Computed properties of LaZnGe2 (P21/m)

The starting structure is a calculated one from the Alexandria database (agm002193515).

Structure relaxed by PBEsol in the program VASP. Relaxed separately: the machine-learned potential SevenNet-0.

Computing times, on virtual CPUs of a shared Intel Xeon server
Method | k-points | One run
PBEsol (VASP) | 9×9×5 | 3.1 min on 8 CPUs
SevenNet-0 | n/a | under 1 s on 1 CPU
One run is the wall time to compute the 8-atom cell from scratch, at fixed geometry with those k-points, plus any analysis of its bands, orbitals and charges, which differs between methods.

The relaxed crystal lies within 0.1 Å of the higher symmetry Cmcm. In a test of crystals so near a higher symmetry, about one in twenty had stopped over 1 meV per atom short of its minimum. The density of states is a broadened average over interpolated bands, and can be 20% or more from the value at the Fermi level itself.

The crystal is monoclinic (P21/m). Its primitive cell in POSCAR format:
LaZnGe2
1.0
4.4053 0 -0.0021
0 4.4474 0
-2.1923 0 8.4885
Zn Ge La
2 4 2
Direct
0.3227 0.25 0.6484
0.6773 0.75 0.3516
0.4724 0.25 0.9331
0.5276 0.75 0.0669
0.7491 0.25 0.4997
0.2509 0.75 0.5003
0.1035 0.25 0.207
0.8965 0.75 0.793

Property | PBEsol | SevenNet-0
Formation energy (eV/atom) | −0.586 | −0.600
Volume per atom (Å³) | 20.79 | 21.71
Bulk modulus (GPa) | n/a | 70
Density of states at E_F (states/eV per atom) | 0.35 | n/a

It has no band gap in PBEsol. r2SCAN in the program GPAW has no result, as it didn't converge within the allowed steps.

At 0 K, SevenNet-0 finds no imaginary vibration in a supercell of 32 atoms.